Relaxed structures: MnNb2S4Se2

In MnNb2S4Se2, one Nb atom in 8 (site 2 of 2) was replaced by Ti, Zr or Hf. All runs used one cell of 36 atoms, in which the atoms and the lattice relaxed.

MnNb2S4Se2 (P3m1), spin-polarized, not the ground state, relaxed in rVV10:
{"group": "P3m1", "cell": {"a": 3.39, "c": 18.79}, "sites": [["Mn", "1a", 0, 0, 0.9976], ["Nb", "1a", 0, 0, 0.6495], ["Nb", "1b", "1/3", "2/3", 0.3241], ["S", "1a", 0, 0, 0.2402], ["S", "1a", 0, 0, 0.4072], ["S", "1b", "1/3", "2/3", 0.5662], ["S", "1b", "1/3", "2/3", 0.7331], ["Se", "1b", "1/3", "2/3", 0.0793], ["Se", "1b", "1/3", "2/3", 0.9155]]}

MnNb2S4Se2 (P3m1), spin-polarized, not the ground state, relaxed in r2SCAN+rVV10:
{"group": "P3m1", "cell": {"a": 3.368, "c": 18.901}, "sites": [["Mn", "1a", 0, 0, 0.001], ["Nb", "1a", 0, 0, 0.3517], ["Nb", "1b", "1/3", "2/3", 0.6761], ["S", "1a", 0, 0, 0.5944], ["S", "1a", 0, 0, 0.7584], ["S", "1b", "1/3", "2/3", 0.2697], ["S", "1b", "1/3", "2/3", 0.4336], ["Se", "1b", "1/3", "2/3", 0.0827], ["Se", "1b", "1/3", "2/3", 0.9197]]}

Ti substituting for Nb (site 2 of 2) in MnNb2S4Se2 (P3m1), 1 in 8, spin-polarized, not the ground state, relaxed in rVV10 (doubtful: the cells may differ in a second way, such as a distortion that only some of them made, so their differences needn't come from the stated change):
{"group": "P3m1", "cell": {"a": 6.753, "c": 18.795}, "sites": [["Mn", "1b", "1/3", "2/3", 0.0021], ["Mn", "3d", 0.3584, 0.1792, 0.0024], ["Nb", "1b", "1/3", "2/3", 0.3506], ["Nb", "3d", 0.3324, 0.1662, 0.3504], ["Nb", "3d", 0.5015, 0.0029, 0.676], ["S", "1a", 0, 0, 0.2658], ["S", "1a", 0, 0, 0.434], ["S", "1b", "1/3", "2/3", 0.5929], ["S", "1b", "1/3", "2/3", 0.7594], ["S", "3d", 0.3299, 0.165, 0.5937], ["S", "3d", 0.3302, 0.1651, 0.7595], ["S", "3d", 0.5001, 0.0002, 0.2669], ["S", "3d", 0.5002, 0.0005, 0.4341], ["Se", "1a", 0, 0, 0.0775], ["Se", "1a", 0, 0, 0.9273], ["Se", "3d", 0.004, 0.502, 0.9189], ["Se", "3d", 0.0043, 0.5022, 0.0859], ["Ti", "1a", 0, 0, 0.6762]]}

Ti substituting for Nb (site 2 of 2) in MnNb2S4Se2 (P3m1), 1 in 8, spin-polarized, not the ground state, relaxed in r2SCAN+rVV10:
{"group": "P3m1", "cell": {"a": 6.741, "c": 18.896}, "sites": [["Mn", "1b", "1/3", "2/3", 0.0004], ["Mn", "3d", 0.3334, 0.1667, 0.0004], ["Nb", "1b", "1/3", "2/3", 0.3524], ["Nb", "3d", 0.3334, 0.1667, 0.3525], ["Nb", "3d", 0.5005, 0.0011, 0.6761], ["S", "1a", 0, 0, 0.2702], ["S", "1a", 0, 0, 0.4342], ["S", "1b", "1/3", "2/3", 0.5944], ["S", "1b", "1/3", "2/3", 0.7582], ["S", "3d", 0, 0.5, 0.2702], ["S", "3d", 0.3307, 0.1654, 0.7573], ["S", "3d", 0.3308, 0.1654, 0.5954], ["S", "3d", 0.5, 0, 0.4342], ["Se", "1a", 0, 0, 0.082], ["Se", "1a", 0, 0, 0.9192], ["Se", "3d", 0.5, 0.0001, 0.0821], ["Se", "3d", 0.5001, 0.0001, 0.9191], ["Ti", "1a", 0, 0, 0.676]]}

Zr substituting for Nb (site 2 of 2) in MnNb2S4Se2 (P3m1), 1 in 8, spin-polarized, not the ground state, relaxed in rVV10:
{"group": "P3m1", "cell": {"a": 6.833, "c": 18.753}, "sites": [["Mn", "1b", "1/3", "2/3", 0.0031], ["Mn", "3d", 0.3334, 0.1667, 0.0029], ["Nb", "1b", "1/3", "2/3", 0.3496], ["Nb", "3d", 0.334, 0.167, 0.3498], ["Nb", "3d", 0.502, 0.0039, 0.6761], ["S", "1a", 0, 0, 0.2667], ["S", "1a", 0, 0, 0.4328], ["S", "1b", "1/3", "2/3", 0.5937], ["S", "1b", "1/3", "2/3", 0.7594], ["S", "3d", 0.0004, 0.5002, 0.4329], ["S", "3d", 0.342, 0.171, 0.7613], ["S", "3d", 0.3429, 0.1714, 0.5917], ["S", "3d", 0.5, 0, 0.2665], ["Se", "1a", 0, 0, 0.0848], ["Se", "1a", 0, 0, 0.9213], ["Se", "3d", 0.0004, 0.5002, 0.9213], ["Se", "3d", 0.5001, 0.0002, 0.0849], ["Zr", "1a", 0, 0, 0.6757]]}

Zr substituting for Nb (site 2 of 2) in MnNb2S4Se2 (P3m1), 1 in 8, spin-polarized, not the ground state, relaxed in r2SCAN+rVV10:
{"group": "P3m1", "cell": {"a": 6.783, "c": 18.88}, "sites": [["Mn", "1b", "1/3", "2/3", 0.0012], ["Mn", "3d", 0.3334, 0.1667, 0.0011], ["Nb", "1b", "1/3", "2/3", 0.351], ["Nb", "3d", 0.3335, 0.1668, 0.3511], ["Nb", "3d", 0.5012, 0.0024, 0.6768], ["S", "1a", 0, 0, 0.2693], ["S", "1a", 0, 0, 0.4326], ["S", "1b", "1/3", "2/3", 0.5956], ["S", "1b", "1/3", "2/3", 0.7584], ["S", "3d", 0.0002, 0.5001, 0.4326], ["S", "3d", 0.3423, 0.1712, 0.76], ["S", "3d", 0.3433, 0.1717, 0.5939], ["S", "3d", 0.5, 0, 0.2693], ["Se", "1a", 0, 0, 0.0824], ["Se", "1a", 0, 0, 0.9202], ["Se", "3d", 0.0002, 0.5001, 0.9201], ["Se", "3d", 0.5001, 0.0003, 0.0826], ["Zr", "1a", 0, 0, 0.6763]]}

Hf substituting for Nb (site 2 of 2) in MnNb2S4Se2 (P3m1), 1 in 8, spin-polarized, not the ground state, relaxed in rVV10:
{"group": "P3m1", "cell": {"a": 6.824, "c": 18.756}, "sites": [["Hf", "1a", 0, 0, 0.6758], ["Mn", "1b", "1/3", "2/3", 0.003], ["Mn", "3d", 0.3335, 0.1668, 0.0028], ["Nb", "1b", "1/3", "2/3", 0.3496], ["Nb", "3d", 0.3338, 0.1669, 0.3498], ["Nb", "3d", 0.5014, 0.0029, 0.6761], ["S", "1a", 0, 0, 0.2666], ["S", "1a", 0, 0, 0.4329], ["S", "1b", "1/3", "2/3", 0.5934], ["S", "1b", "1/3", "2/3", 0.7596], ["S", "3d", 0.0004, 0.5002, 0.433], ["S", "3d", 0.3397, 0.1698, 0.761], ["S", "3d", 0.3402, 0.1701, 0.592], ["S", "3d", 0.5, 0, 0.2665], ["Se", "1a", 0, 0, 0.0847], ["Se", "1a", 0, 0, 0.9213], ["Se", "3d", 0.0003, 0.5002, 0.9213], ["Se", "3d", 0.5001, 0.0001, 0.0849]]}

Hf substituting for Nb (site 2 of 2) in MnNb2S4Se2 (P3m1), 1 in 8, spin-polarized, not the ground state, relaxed in r2SCAN+rVV10:
{"group": "P3m1", "cell": {"a": 6.776, "c": 18.879}, "sites": [["Hf", "1a", 0, 0, 0.6758], ["Mn", "1b", "1/3", "2/3", 0.0013], ["Mn", "3d", 0.3335, 0.1668, 0.0012], ["Nb", "1b", "1/3", "2/3", 0.3513], ["Nb", "3d", 0.3335, 0.1667, 0.3515], ["Nb", "3d", 0.5009, 0.0018, 0.6761], ["S", "1a", 0, 0, 0.2696], ["S", "1a", 0, 0, 0.4331], ["S", "1b", "1/3", "2/3", 0.5949], ["S", "1b", "1/3", "2/3", 0.7581], ["S", "3d", 0.0002, 0.5001, 0.4331], ["S", "3d", 0.3396, 0.1698, 0.7592], ["S", "3d", 0.3401, 0.1701, 0.5938], ["S", "3d", 0.5, 0.0001, 0.2696], ["Se", "1a", 0, 0, 0.0828], ["Se", "1a", 0, 0, 0.9202], ["Se", "3d", 0.0004, 0.5002, 0.0827], ["Se", "3d", 0.0008, 0.5004, 0.9202]]}
